Cd3Zn2STe4 (R3m)

This crystal was modelled from Cd3Hg2STe4 (R3m; itself made from CdTe by substitution) by replacing Hg by Zn.

Our DFT code relaxed the cell in r2SCAN, with our DFT code's soft PAW datasets, plane waves to 500 eV, Gaussian smearing of 0.02 eV. That geometry also served for the hybrid HSE06 (our DFT code).

Computing times, on virtual CPUs of a shared AMD EPYC server
Method | k-points | One run
r2SCAN (our DFT code) | 7×7×7 | 3.7 min on 1 CPU
HSE06 (our DFT code) | 4×4×4 | 57 s on 4 CPUs
r2SCAN50+SOC (our DFT code) | 4×4×4 | 5.3 min on 16 CPUs
One run is the wall time to compute the 10-atom cell from scratch, at fixed geometry with those k-points, plus any analysis of its bands, orbitals and charges, which differs between methods.

Spin-orbit coupling is left out of the properties listed below, though the crystal holds Te. The formation energy's elemental references include the S8 molecule. For the thermal conductivity, force constants were fitted to randomly displaced supercells, with k-meshes of their own, for the phonons' Boltzmann equation with three-phonon, four-phonon and isotope scattering. The crystal is perfect, ordered and at its 0 K volume, and conduction and scattering by electrons are left out. With r2SCAN or PBEsol, half of about 90 measured crystals came within a fifth and nine in ten within a factor of 2, not counting the softest and most anharmonic, for which no value is given. A random alloy can conduct several times less than an ordered one, and tens of times less if its masses differ widely. A learned potential lacks long-range dipole forces, and is typically 10 to 25% from DFT.

The crystal is trigonal (R3m). Its primitive cell in extended XYZ format, in Å:
10
Lattice="2.205 3.8192 0 -2.205 3.8192 0 0 -2.5461 18.0767" pbc="T T T"
S 0 0 2.653
Cd 0 2.546 3.348
Cd 0 0 10.788
Cd 0 2.546 14.731
Te 0 2.546 6.187
Te 0 5.092 9.663
Te 0 0 13.598
Te 0 2.546 17.548
Zn 0 0 0.324
Zn 0 5.092 7.023

At 0 K, r2SCAN finds no imaginary vibration at the zone centre.

Property | Method and value
Band gap (eV) | r2SCAN gives 0.83, HSE06 gives 1.23
Formation energy (eV/atom) | r2SCAN gives −0.596
Volume per atom (Å³) | r2SCAN gives 30.45
Mean lattice thermal conductivity at 300 K (W/(m K)) | r2SCAN gives 3.92

In r2SCAN the gap is direct; the valence edge is mainly Te p. r2SCAN50 typically makes a semiconductor's gap 2.2 eV too wide. The hybrid r2SCAN50+SOC in our DFT code disagrees on the band gap, giving 3.16 eV. The machine-learned potential PET-OMAD-S+D3(BJ) disagrees on the formation energy, giving −0.348 eV/atom. mBJ in the program VASP has no result, as it failed a test of convergence.